Relaxed structures: Zr3SSe5

In Zr3SSe5, a fraction x of the S atoms was replaced by Te. Every composition used one cell of 18 atoms with 2 of these sites, and the atoms and the lattice relaxed.

Zr6TeSSe10 (P1), relaxed in rev-vdW-DF2 (VASP):
18
Lattice="-7.0186 1.8789 0.1442 0.0065 7.5404 -0.0039 2.2768 3.7767 -8.7147" pbc="T T T"
Se -2.815 7.546 -8.393
Se -2.814 11.305 -8.398
Se -5.055 5.654 -5.885
Se -5.11 9.431 -5.914
Zr -3.175 7.58 -5.712
Zr -3.166 11.268 -5.711
Te -1.018 5.653 -5.648
S -1.4 9.424 -5.445
Se -3.509 3.778 -3.032
Se -3.507 7.535 -3.036
Zr -1.561 9.424 -2.893
Zr -1.609 5.655 -2.802
Se 0.339 3.767 -2.685
Se 0.346 7.541 -2.68
Se -1.919 1.883 -0.207
Se -1.917 5.664 -0.144
Zr -7.011 1.881 0.14
Zr -7.008 5.646 0.133

Zr3TeSe5 (Cm), relaxed in r2SCAN+rVV10 (VASP):
{"group": "Cm", "cell": {"a": 14.31, "b": 3.824, "c": 9.185, "beta": 106.24}, "sites": [["Se", "2a", 0.0286, 0, 0.3042], ["Se", "2a", 0.135, 0.5, 0.0278], ["Se", "2a", 0.1941, 0.5, 0.6365], ["Se", "2a", 0.3612, 0, 0.9742], ["Se", "2a", 0.4695, 0.5, 0.6986], ["Te", "2a", 0.3181, 0, 0.352], ["Zr", "2a", 0.1625, 0.5, 0.333], ["Zr", "2a", 0.3319, 0, 0.6742], ["Zr", "2a", 0.4991, 0.5, 0.9995]]}

Zr3TeSe5 (started in Cm), relaxed in rev-vdW-DF2 (VASP):
18
Lattice="-7.0939 1.8932 0.1681 0.0005 7.5743 -0.0005 2.3244 3.7879 -8.8019" pbc="T T T"
Se -2.875 7.575 -8.454
Se -2.875 11.362 -8.454
Se -5.112 5.681 -5.946
Se -5.112 9.468 -5.946
Zr -3.243 7.574 -5.756
Zr -3.243 11.362 -5.757
Te -1.039 5.681 -5.661
Te -1.039 9.468 -5.661
Se -3.535 3.787 -3.075
Se -3.535 7.574 -3.075
Zr -1.63 1.894 -2.807
Zr -1.63 5.681 -2.807
Se 0.306 3.787 -2.671
Se 0.307 7.574 -2.672
Se -1.943 1.894 -0.158
Se -1.943 5.681 -0.158
Zr -0.005 3.787 -0.009
Zr -0.005 7.574 -0.009
